Trigonal Mg2HgS3 from first principles

This crystal was derived from Cd2HgS3 (P3m1; itself made from CdS by substitution) by replacing Cd by Mg.

PBEsol: plane-wave DFT (GPAW), gave the structure
MACE-MPA-0: machine-learned potential, relaxed for itself
PBE: plane-wave DFT (VASP), at the PBEsol geometry

Computing times, on virtual CPUs of a shared server
Method | k-points | One run
PBEsol (GPAW) | 9×9×2 | 4.4 min on 8 CPUs
PBE (VASP) | 9×9×2 | not given
MACE-MPA-0 | n/a | under 1 s on 1 CPU
One run is the wall time to compute the 12-atom cell from scratch, at fixed geometry with those k-points, plus any analysis of its bands, orbitals and charges, which differs between methods.

Spin-orbit coupling is left out of the properties listed below, though the crystal holds Hg. The formation energy's elemental references include the S8 molecule.

Property | Method and value
Band gap (eV) | PBEsol gives 0.71, PBE gives 0.74
Formation energy (eV/atom) | PBEsol gives −1.015, MACE-MPA-0 gives −0.982
Volume per atom (Å³) | PBEsol gives 23.57, MACE-MPA-0 gives 24.52
Bulk modulus (GPa) | MACE-MPA-0 gives 54
Harmonic-mean electron mass (m_e) | PBE gives 0.159
Harmonic-mean hole mass (m_e) | PBE gives 0.35

In PBEsol the gap is direct; the valence edge is mainly S p and Hg d; the conduction edge is mainly Hg s and S s.

At 0 K, MACE-MPA-0 finds no imaginary vibration in a supercell of 48 atoms.

Trigonal, P3m1 (No. 156), with a = 4.061 Å, c = 19.805 Å
S 1a (0, 0, 0.1162), 1b (1/3, 2/3, 0.2914), 1c (2/3, 1/3, 0.4681), 1a (0, 0, 0.6290), 1b (1/3, 2/3, 0.7916), 1c (2/3, 1/3, 0.9542)
Mg 1a (0, 0, 0.9927), 1a (0, 0, 0.5052), 1b (1/3, 2/3, 0.6679), 1c (2/3, 1/3, 0.8305)
Hg 1b (1/3, 2/3, 0.1636), 1c (2/3, 1/3, 0.3397)

Mg has 4 S at 2.45 to 2.47 Å; Hg has 4 S at 2.53 to 2.54 Å.